Relaxed structures: FeCoAl

One point defect at a time was put into FeCoAl: Fe vacancy (8-fold site); Co vacancy (14-fold site); Fe-on-Co antisite (14-fold site). The perfect cell has 36 atoms. Its lattice was held, and the atoms relaxed.

FeCoAl (P3m1), spin-polarized, relaxed in r2SCAN+rVV10:
{"group": "P3m1", "cell": {"a": 4.003, "c": 4.988}, "sites": [["Al", "1b", "1/3", "2/3", 0.33], ["Al", "1c", "2/3", "1/3", 0.6685], ["Co", "1a", 0, 0, 0.5107], ["Co", "1c", "2/3", "1/3", 0.1637], ["Fe", "1a", 0, 0, 0.009], ["Fe", "1b", "1/3", "2/3", 0.8358]]}

A neutral Fe vacancy (8-fold site) in FeCoAl (P3m1), 36-atom cell, spin-polarized, relaxed in r2SCAN:
{"group": "P31m", "cell": {"a": 6.953, "c": 10.006}, "sites": [["Al", "3c", 0, 0.3271, 0.1647], ["Al", "3c", 0, 0.3377, 0.6694], ["Al", "3c", 0, 0.6259, 0.3332], ["Al", "3c", 0, 0.6682, 0.8341], ["Co", "1a", 0, 0, 0.2657], ["Co", "1a", 0, 0, 0.7486], ["Co", "2b", "1/3", "2/3", 0.2476], ["Co", "2b", "1/3", "2/3", 0.7529], ["Co", "3c", 0, 0.664, 0.0827], ["Co", "3c", 0, 0.665, 0.5759], ["Fe", "1a", 0, 0, 0.0015], ["Fe", "2b", "1/3", "2/3", 0.0011], ["Fe", "2b", "1/3", "2/3", 0.5024], ["Fe", "3c", 0, 0.2484, 0.4315], ["Fe", "3c", 0, 0.3333, 0.9185]]}

A neutral Fe vacancy (8-fold site) in FeCoAl (P3m1), 36-atom cell, spin-polarized, relaxed in PBEsol:
{"group": "P31m", "cell": {"a": 6.869, "c": 9.784}, "sites": [["Al", "3c", 0, 0.33, 0.1661], ["Al", "3c", 0, 0.3325, 0.6692], ["Al", "3c", 0, 0.6549, 0.3354], ["Al", "3c", 0, 0.6675, 0.8353], ["Co", "1a", 0, 0, 0.2576], ["Co", "1a", 0, 0, 0.7492], ["Co", "2b", "1/3", "2/3", 0.2493], ["Co", "2b", "1/3", "2/3", 0.7512], ["Co", "3c", 0, 0.6625, 0.5814], ["Co", "3c", 0, 0.6648, 0.0835], ["Fe", "1a", 0, 0, 0.9994], ["Fe", "2b", "1/3", "2/3", 0.4994], ["Fe", "2b", "1/3", "2/3", 0.999], ["Fe", "3c", 0, 0.3092, 0.4244], ["Fe", "3c", 0, 0.3336, 0.9214]]}

A neutral Fe vacancy (8-fold site) in FeCoAl (P3m1), 36-atom cell, spin-polarized, relaxed in r2SCAN+rVV10:
{"group": "P31m", "cell": {"a": 6.934, "c": 9.976}, "sites": [["Al", "3c", 0, 0.327, 0.1646], ["Al", "3c", 0, 0.3378, 0.6697], ["Al", "3c", 0, 0.6259, 0.3333], ["Al", "3c", 0, 0.6683, 0.8343], ["Co", "1a", 0, 0, 0.2654], ["Co", "1a", 0, 0, 0.7478], ["Co", "2b", "1/3", "2/3", 0.2474], ["Co", "2b", "1/3", "2/3", 0.7526], ["Co", "3c", 0, 0.6639, 0.0827], ["Co", "3c", 0, 0.6651, 0.5761], ["Fe", "1a", 0, 0, 0.0012], ["Fe", "2b", "1/3", "2/3", 0.0008], ["Fe", "2b", "1/3", "2/3", 0.5022], ["Fe", "3c", 0, 0.2479, 0.4318], ["Fe", "3c", 0, 0.3334, 0.9186]]}

A neutral Co vacancy (14-fold site) in FeCoAl (P3m1), 36-atom cell, spin-polarized, relaxed in r2SCAN:
{"group": "P31m", "cell": {"a": 6.953, "c": 10.006}, "sites": [["Al", "1a", 0, 0, 0.3325], ["Al", "1a", 0, 0, 0.8413], ["Al", "2b", "1/3", "2/3", 0.3357], ["Al", "2b", "1/3", "2/3", 0.8312], ["Al", "3c", 0, 0.6651, 0.6635], ["Al", "3c", 0, 0.6817, 0.1621], ["Co", "1a", 0, 0, 0.5819], ["Co", "2b", "1/3", "2/3", 0.0832], ["Co", "2b", "1/3", "2/3", 0.5822], ["Co", "3c", 0, 0.3285, 0.7565], ["Co", "3c", 0, 0.3409, 0.2571], ["Fe", "3c", 0, 0.3333, 0.5053], ["Fe", "3c", 0, 0.3358, 0.007], ["Fe", "3c", 0, 0.6621, 0.9162], ["Fe", "3c", 0, 0.6684, 0.4157]]}

A neutral Co vacancy (14-fold site) in FeCoAl (P3m1), 36-atom cell, spin-polarized, relaxed in PBEsol:
{"group": "P31m", "cell": {"a": 6.869, "c": 9.784}, "sites": [["Al", "1a", 0, 0, 0.3345], ["Al", "1a", 0, 0, 0.854], ["Al", "2b", "1/3", "2/3", 0.3358], ["Al", "2b", "1/3", "2/3", 0.8351], ["Al", "3c", 0, 0.6665, 0.6672], ["Al", "3c", 0, 0.684, 0.1623], ["Co", "1a", 0, 0, 0.5845], ["Co", "2b", "1/3", "2/3", 0.0831], ["Co", "2b", "1/3", "2/3", 0.5826], ["Co", "3c", 0, 0.3299, 0.7517], ["Co", "3c", 0, 0.3421, 0.2514], ["Fe", "3c", 0, 0.3261, 0.002], ["Fe", "3c", 0, 0.3338, 0.5002], ["Fe", "3c", 0, 0.6593, 0.9205], ["Fe", "3c", 0, 0.6692, 0.4195]]}

A neutral Co vacancy (14-fold site) in FeCoAl (P3m1), 36-atom cell, spin-polarized, relaxed in r2SCAN+rVV10:
{"group": "P31m", "cell": {"a": 6.934, "c": 9.976}, "sites": [["Al", "1a", 0, 0, 0.3326], ["Al", "1a", 0, 0, 0.8428], ["Al", "2b", "1/3", "2/3", 0.3356], ["Al", "2b", "1/3", "2/3", 0.8313], ["Al", "3c", 0, 0.665, 0.6636], ["Al", "3c", 0, 0.6824, 0.1619], ["Co", "1a", 0, 0, 0.5821], ["Co", "2b", "1/3", "2/3", 0.0832], ["Co", "2b", "1/3", "2/3", 0.5821], ["Co", "3c", 0, 0.3283, 0.7562], ["Co", "3c", 0, 0.3411, 0.2571], ["Fe", "3c", 0, 0.3332, 0.5052], ["Fe", "3c", 0, 0.3352, 0.0068], ["Fe", "3c", 0, 0.6617, 0.9162], ["Fe", "3c", 0, 0.6683, 0.4157]]}

A neutral Fe-on-Co antisite (14-fold site) in FeCoAl (P3m1), 36-atom cell, spin-polarized, relaxed in r2SCAN:
{"group": "P31m", "cell": {"a": 6.953, "c": 10.006}, "sites": [["Al", "1a", 0, 0, 0.3372], ["Al", "1a", 0, 0, 0.8205], ["Al", "2b", "1/3", "2/3", 0.3338], ["Al", "2b", "1/3", "2/3", 0.8368], ["Al", "3c", 0, 0.6617, 0.1662], ["Al", "3c", 0, 0.6681, 0.6673], ["Co", "1a", 0, 0, 0.5795], ["Co", "2b", "1/3", "2/3", 0.0825], ["Co", "2b", "1/3", "2/3", 0.5825], ["Co", "3c", 0, 0.3311, 0.2557], ["Co", "3c", 0, 0.3368, 0.7528], ["Fe", "1a", 0, 0, 0.0729], ["Fe", "3c", 0, 0.334, 0.5045], ["Fe", "3c", 0, 0.3409, 0.0033], ["Fe", "3c", 0, 0.6655, 0.4187], ["Fe", "3c", 0, 0.6793, 0.9222]]}

A neutral Fe-on-Co antisite (14-fold site) in FeCoAl (P3m1), 36-atom cell, spin-polarized, relaxed in PBEsol:
{"group": "P31m", "cell": {"a": 6.869, "c": 9.784}, "sites": [["Al", "1a", 0, 0, 0.3366], ["Al", "1a", 0, 0, 0.8332], ["Al", "2b", "1/3", "2/3", 0.3364], ["Al", "2b", "1/3", "2/3", 0.8365], ["Al", "3c", 0, 0.6649, 0.1682], ["Al", "3c", 0, 0.6668, 0.667], ["Co", "1a", 0, 0, 0.5826], ["Co", "2b", "1/3", "2/3", 0.083], ["Co", "2b", "1/3", "2/3", 0.5832], ["Co", "3c", 0, 0.3326, 0.251], ["Co", "3c", 0, 0.3341, 0.7508], ["Fe", "1a", 0, 0, 0.0805], ["Fe", "3c", 0, 0.3315, 0.0004], ["Fe", "3c", 0, 0.3335, 0.4998], ["Fe", "3c", 0, 0.6664, 0.422], ["Fe", "3c", 0, 0.668, 0.9216]]}

A neutral Fe-on-Co antisite (14-fold site) in FeCoAl (P3m1), 36-atom cell, spin-polarized, relaxed in r2SCAN+rVV10:
{"group": "P31m", "cell": {"a": 6.934, "c": 9.976}, "sites": [["Al", "1a", 0, 0, 0.3369], ["Al", "1a", 0, 0, 0.8212], ["Al", "2b", "1/3", "2/3", 0.3342], ["Al", "2b", "1/3", "2/3", 0.8367], ["Al", "3c", 0, 0.6619, 0.1663], ["Al", "3c", 0, 0.6679, 0.6673], ["Co", "1a", 0, 0, 0.5796], ["Co", "2b", "1/3", "2/3", 0.0825], ["Co", "2b", "1/3", "2/3", 0.5825], ["Co", "3c", 0, 0.3312, 0.2554], ["Co", "3c", 0, 0.3366, 0.7528], ["Fe", "1a", 0, 0, 0.0732], ["Fe", "3c", 0, 0.334, 0.5043], ["Fe", "3c", 0, 0.3404, 0.0033], ["Fe", "3c", 0, 0.6658, 0.4188], ["Fe", "3c", 0, 0.6786, 0.922]]}
